Relaxed structures: CuBC4N4

In CuBC4N4, one C atom in 16 was replaced by F, Cl or Bi. All runs used one cell of 40 atoms, in which the atoms and the lattice relaxed.

CuBC4N4 (P-43m), relaxed in HISS:
{"group": "P-43m", "cell": {"a": 5.424}, "sites": [["B", "1b", 0.5, 0.5, 0.5], ["C", "4e", 0.3318, 0.3318, 0.3318], ["Cu", "1a", 0, 0, 0], ["N", "4e", 0.2108, 0.2108, 0.2108]]}

F substituting for C in CuBC4N4 (P-43m), 1 in 16, spin-polarized, relaxed in PBEsol:
40
Lattice="5.4209 5.3915 -5.502 5.4216 -5.502 5.3923 5.5314 -5.4746 -5.4746" pbc="T T T"
B 8.217 -2.798 -8.157
C 9.145 -3.713 -7.264
C 7.309 -1.873 -7.253
N 6.628 -1.204 -6.595
Cu 5.525 -0.105 -5.493
N 6.448 -4.921 -4.93
N 12.064 -4.455 -4.458
N 4.412 -1.185 -4.38
N 9.908 -1.104 -4.36
N 6.594 1.048 -4.396
F 5.836 -4.074 -4.07
C 12.792 -3.817 -3.82
C 9.144 -7.259 -3.717
C 3.758 -1.855 -3.697
C 7.209 1.783 -3.743
C 9.485 -1.501 -3.348
B 8.216 -8.152 -2.802
B 2.861 -2.792 -2.797
B 9 -1.978 -1.981
C 12.693 -2.042 -2.047
C 8.984 1.721 -1.96
C 7.308 -7.248 -1.877
C 3.757 -3.692 -1.859
C 9.486 -3.344 -1.505
C 7.636 -1.492 -1.495
N 11.858 -1.476 -1.482
N 9.568 0.893 -1.4
N 6.627 -6.589 -1.208
N 4.411 -4.374 -1.188
N 4.285 1.064 -1.152
N 9.91 -4.356 -1.108
N 6.625 -1.082 -1.085
Cu 10.447 -0.582 -0.587
Cu 5.524 -5.487 -0.108
Cu 5.375 -0.06 -0.063
N 9.57 -1.397 0.889
N 6.594 -4.392 1.045
N 4.284 -1.147 1.061
C 8.986 -1.956 1.717
C 7.21 -3.739 1.779

Cl substituting for C in CuBC4N4 (P-43m), 1 in 16, spin-polarized, relaxed in PBEsol:
40
Lattice="5.3427 5.2937 -5.3931 5.342 -5.3936 5.2925 5.4459 -5.4966 -5.496" pbc="T T T"
N 9.675 -1.243 -9.76
B 13.43 -2.898 -8.229
C 14.341 -3.797 -7.294
C 12.515 -1.956 -7.344
C 8.919 1.652 -7.212
N 6.514 -1.295 -6.554
N 9.61 0.957 -6.593
Cu 5.491 -5.48 -5.476
Cu 5.417 -0.171 -5.464
N 7.004 -4.68 -4.679
N 11.799 -4.42 -4.417
N 9.664 -1.267 -4.446
N 6.483 0.958 -4.339
C 14.341 -7.297 -3.794
C 12.448 -3.741 -3.738
C 9.019 -1.85 -3.675
Cl 6.617 -3.564 -3.561
C 7.099 1.655 -3.647
B 13.43 -8.232 -2.895
B 13.343 -2.822 -2.82
B 8.196 -2.612 -2.609
C 12.515 -7.348 -1.953
C 12.405 -1.925 -1.922
C 9.018 -3.679 -1.847
C 3.569 1.725 -1.816
C 7.314 -1.714 -1.711
N 6.514 -6.558 -1.292
N 9.663 -4.45 -1.264
N 11.691 -1.28 -1.277
N 9.674 -9.764 -1.24
N 4.249 1.028 -1.187
N 6.55 -1.094 -1.091
Cu 5.417 -5.468 -0.168
Cu 5.334 -0.065 -0.062
N 9.609 -6.596 0.959
N 6.483 -4.343 0.96
N 4.249 -1.191 1.031
C 8.918 -7.216 1.654
C 7.099 -3.65 1.658
C 3.569 -1.82 1.727

Cl substituting for C in CuBC4N4 (P-43m), 1 in 16, spin-polarized, relaxed in r2SCAN:
40
Lattice="5.3396 5.2905 -5.4124 5.3393 -5.4126 5.2899 5.4648 -5.5345 -5.5342" pbc="T T T"
N 9.693 -1.271 -9.787
C 9.016 -1.931 -9.129
B 13.446 -2.952 -8.288
C 12.527 -1.999 -7.413
C 8.9 1.638 -7.237
N 6.53 -1.355 -6.594
N 9.586 0.938 -6.632
Cu 10.765 -0.215 -5.62
Cu 5.536 -5.49 -5.485
N 7.07 -4.702 -4.696
N 9.663 -1.327 -4.496
N 11.795 -4.45 -4.448
N 6.496 0.935 -4.361
C 12.43 -3.771 -3.769
C 9.025 -1.892 -3.717
C 7.098 1.631 -3.666
Cl 6.631 -3.582 -3.578
B 13.443 -8.292 -2.949
B 13.322 -2.849 -2.846
B 8.204 -2.64 -2.637
C 12.525 -7.417 -1.996
C 9.017 -9.132 -1.928
C 9.025 -3.72 -1.888
C 12.382 -1.951 -1.948
C 3.572 1.712 -1.843
C 7.352 -1.724 -1.722
N 6.531 -6.597 -1.353
N 9.695 -9.79 -1.267
N 9.663 -4.498 -1.323
N 11.668 -1.312 -1.309
N 4.252 1.009 -1.234
N 6.6 -1.103 -1.102
Cu 10.765 -5.622 -0.211
Cu 5.339 -0.086 -0.084
N 9.586 -6.634 0.942
N 6.494 -4.364 0.937
N 4.253 -1.236 1.012
C 8.9 -7.24 1.642
C 7.095 -3.67 1.633
C 3.574 -1.846 1.715

Cl substituting for C in CuBC4N4 (P-43m), 1 in 16, spin-polarized, relaxed in HSE06:
40
Lattice="5.3943 5.365 -5.4487 5.3948 -5.4492 5.3649 5.481 -5.5651 -5.5645" pbc="T T T"
N 9.741 -1.276 -9.847
C 14.464 -3.834 -7.381
C 12.635 -1.992 -7.429
C 8.984 1.69 -7.293
N 6.591 -1.33 -6.669
N 9.66 1.004 -6.67
Cu 10.856 -0.174 -5.608
Cu 5.562 -5.501 -5.496
Cu 5.464 -0.161 -5.534
N 7.097 -4.687 -4.683
N 9.704 -1.313 -4.47
N 11.924 -4.427 -4.426
N 6.563 1.009 -4.362
C 14.462 -7.387 -3.831
C 12.567 -3.758 -3.756
C 9.055 -1.902 -3.73
C 7.178 1.691 -3.674
Cl 6.681 -3.57 -3.564
B 13.463 -2.837 -2.834
B 8.07 2.63 -2.755
B 8.205 -2.678 -2.674
C 12.633 -7.433 -1.989
C 9.056 -3.732 -1.896
C 12.524 -1.937 -1.934
C 3.604 1.758 -1.853
C 7.384 -1.737 -1.734
N 9.743 -9.851 -1.271
N 6.592 -6.674 -1.326
N 9.706 -4.471 -1.307
N 11.823 -1.297 -1.293
N 4.28 1.074 -1.229
N 6.669 -1.102 -1.099
Cu 5.384 -0.043 -0.041
N 9.662 -6.672 1.009
N 6.56 -4.366 1.012
N 4.282 -1.231 1.078
C 8.985 -7.295 1.694
C 7.175 -3.679 1.694
C 3.607 -1.856 1.762
B 8.067 -2.76 2.632

Cl substituting for C in CuBC4N4 (P-43m), 1 in 16, spin-polarized, relaxed in HISS:
40
Lattice="5.3665 5.344 -5.439 5.3688 -5.4364 5.3488 5.4611 -5.5627 -5.5653" pbc="T T T"
N 9.708 -1.291 -9.828
C 9.035 -1.947 -9.187
B 13.489 -2.948 -8.317
C 12.575 -2.008 -7.428
C 8.944 1.674 -7.284
N 11.932 -1.331 -6.778
N 6.567 -1.343 -6.675
N 9.611 0.99 -6.667
Cu 10.821 -5.607 -5.607
Cu 10.807 -0.194 -5.607
Cu 5.546 -5.512 -5.513
N 7.082 -4.667 -4.667
N 9.647 -1.332 -4.466
N 11.872 -4.424 -4.423
N 6.536 1.001 -4.356
C 12.508 -3.76 -3.757
C 8.996 -1.919 -3.74
C 7.142 1.677 -3.67
Cl 6.642 -3.565 -3.554
B 13.4 -2.841 -2.837
B 8.141 -2.694 -2.688
C 12.577 -7.43 -2.004
C 9.037 -9.183 -1.943
C 8.999 -3.743 -1.912
C 12.468 -1.943 -1.94
C 3.587 1.749 -1.853
C 7.347 -1.741 -1.736
N 9.711 -9.824 -1.286
N 9.652 -4.467 -1.326
N 11.778 -1.304 -1.301
N 4.257 1.071 -1.234
N 6.655 -1.101 -1.099
Cu 10.812 -5.608 -0.188
N 9.616 -6.668 0.997
N 6.534 -4.358 1.006
N 4.257 -1.234 1.076
C 8.948 -7.284 1.68
C 7.141 -3.673 1.682
C 3.587 -1.851 1.756
B 8.028 -2.756 2.62

Bi substituting for C in CuBC4N4 (P-43m), 1 in 16, spin-polarized, relaxed in PBEsol:
{"group": "R3m", "cell": {"a": 15.232, "c": 9.758}, "sites": [["B", "3a", 0, 0, 0.6411], ["B", "9b", 0.17, 0.34, 0.817], ["Bi", "3a", 0, 0, 0.3302], ["C", "9b", 0.1072, 0.5536, 0.5341], ["C", "9b", 0.1146, 0.0573, 0.6337], ["C", "9b", 0.168, 0.3361, 0.6546], ["C", "18c", 0.114, 0.3956, 0.8769], ["Cu", "3a", 0, 0, 0.9444], ["Cu", "9b", 0.0113, 0.5056, 0.006], ["N", "3a", 0, 0, 0.1339], ["N", "9b", 0.0077, 0.5039, 0.2031], ["N", "9b", 0.0704, 0.1409, 0.8963], ["N", "9b", 0.2032, 0.1016, 0.6273], ["N", "18c", 0.0275, 0.2578, 0.2621]]}

Bi substituting for C in CuBC4N4 (P-43m), 1 in 16, spin-polarized, relaxed in r2SCAN (doubtful):
{"group": "R3m", "cell": {"a": 15.158, "c": 9.976}, "sites": [["B", "3a", 0, 0, 0.6422], ["B", "9b", 0.1696, 0.3391, 0.8123], ["Bi", "3a", 0, 0, 0.3316], ["C", "9b", 0.1081, 0.554, 0.5314], ["C", "9b", 0.1151, 0.0575, 0.6366], ["C", "9b", 0.1672, 0.3344, 0.6528], ["C", "18c", 0.1136, 0.3952, 0.8724], ["Cu", "3a", 0, 0, 0.9576], ["Cu", "9b", 0.0139, 0.5069, 0.0097], ["N", "3a", 0, 0, 0.1408], ["N", "9b", 0.0102, 0.5051, 0.2047], ["N", "9b", 0.0706, 0.1412, 0.898], ["N", "9b", 0.2034, 0.1017, 0.6311], ["N", "18c", 0.0257, 0.2568, 0.2606]]}

Bi substituting for C in CuBC4N4 (P-43m), 1 in 16, spin-polarized, relaxed in HISS:
{"group": "R3m", "cell": {"a": 15.409, "c": 9.87}, "sites": [["B", "3a", 0, 0, 0.6434], ["B", "9b", 0.1699, 0.3398, 0.8174], ["Bi", "3a", 0, 0, 0.327], ["C", "9b", 0.106, 0.553, 0.534], ["C", "9b", 0.1132, 0.0566, 0.6357], ["C", "9b", 0.1682, 0.3363, 0.6568], ["C", "18c", 0.1144, 0.3949, 0.8761], ["Cu", "3a", 0, 0, 0.9415], ["Cu", "9b", 0.0103, 0.5051, 0.0052], ["N", "3a", 0, 0, 0.1343], ["N", "9b", 0.0062, 0.5031, 0.2088], ["N", "9b", 0.0724, 0.1448, 0.896], ["N", "9b", 0.1989, 0.0995, 0.6286], ["N", "18c", 0.0243, 0.2565, 0.2583]]}
